Relaxed structures: WMoPt3Al7

In WMoPt3Al7, every Pt atom was replaced by Ni, Rh or Ir. Each began in the structure of WMoPt3Al7, and the atoms and the lattice relaxed within its symmetry.

WMoPt3Al7 (P312), relaxed in PBE (Quantum ESPRESSO):
{"group": "P312", "cell": {"a": 4.976, "c": 8.549}, "sites": [["Al", "1a", 0, 0, 0], ["Al", "6l", 0.342, 0.0011, 0.2519], ["Mo", "1c", "1/3", "2/3", 0], ["Pt", "1b", 0, 0, 0.5], ["Pt", "1d", "1/3", "2/3", 0.5], ["Pt", "1e", "2/3", "1/3", 0], ["W", "1f", "2/3", "1/3", 0.5]]}

WMoNi3Al7 (P312), held on the lattice of WMoPt3Al7, relaxed in PBE (Quantum ESPRESSO):
{"group": "P312", "cell": {"a": 4.976, "c": 8.549}, "sites": [["Al", "1a", 0, 0, 0], ["Al", "6l", 0.003, 0.3405, 0.2558], ["Mo", "1c", "1/3", "2/3", 0], ["Ni", "1b", 0, 0, 0.5], ["Ni", "1d", "1/3", "2/3", 0.5], ["Ni", "1e", "2/3", "1/3", 0], ["W", "1f", "2/3", "1/3", 0.5]]}
